Computed properties of La2YSc (Pmmm)

The starting structure is a calculated one from the Alexandria database (agm003182010).

The geometry is from r2SCAN (our DFT code, 500 eV cutoff) under symmetry constraints. Values from PBEsol (our DFT code) follow a separate relaxation.

Computing times, on virtual CPUs of a shared AMD EPYC server
Method | k-points | One run
r2SCAN (our DFT code) | 10×8×5 | 49 s on 1 CPU
r2SCAN (VASP) | 10×8×5 | not given
PBEsol (our DFT code) | 10×8×5 | 30 s on 1 CPU
r2SCAN+SOC (our DFT code) | 10×8×5 | 1.7 min on 1 CPU
MS0 (VASP) | 10×8×5 | not given
HSE06 (VASP) | 8×8×4 | not given
One run is the wall time to compute the 4-atom cell from scratch, at fixed geometry with those k-points, plus any analysis of its bands, orbitals and charges, which differs between methods. HSE06 (VASP) takes its exact exchange from every second k-point along each axis.

The plasma energy is the unscreened one, from the bands' slopes on the Fermi surface, which was sampled on a fine grid of its own, and not on the k-mesh. It is not the plasmon's energy, which is shifted by transitions between bands. Among metals that have been measured, Drude fits to optical data mostly come within 10% of such values for simple and noble metals. They are up to about 40% lower for transition metals and their compounds, and lower still for strongly correlated ones. The mean over directions is a root mean square. The product ρλ of resistivity and mean free path follows from the Fermi surface alone, which was sampled on a fine grid of its own, and not on the k-mesh. It assumes one mean free path λ for all electrons, and gives neither ρ nor λ by itself. The smaller it is, the less resistivity a thin film's or wire's surfaces add. As a guide to real films it is rough: among metals that have been measured, fits to resistivity against thickness match it for some, and are larger for most, at times tenfold. The mean over directions is a harmonic one.

The crystal is orthorhombic (Pmmm). Its primitive cell in extended XYZ format, in Å:
4
Lattice="3.8122 0 0 0 4.4818 0 0 0 7.6964" pbc="T T T"
Sc 1.906 2.241 3.848
Y 1.906 2.241 0
La 0 0 2.07
La 0 0 5.626

At 0 K, PBEsol finds no imaginary vibration in a supercell of 96 atoms. In r2SCAN it is unstable against its elements.

Property | r2SCAN | PBEsol
Formation energy (eV/atom) | 0.041 | 0.041
Volume per atom (Å³) | 32.87 | 30.62
Drude plasma energy (mean over directions), in eV | 3.75 | 3.97
Resistivity times mean free path, ρλ (mean over directions), in 10⁻¹⁶ Ω m² | 15.7 | 13.6

It has no band gap in r2SCAN, and the states at the Fermi level are mainly La d, Y d and Sc d. It has none in HSE06 either. The hybrid HSE06 in our DFT code has no result, as it relaxes the parent to another structure. The machine-learned potential PET-OMAD-S has no result, as it relaxes the parent to another structure.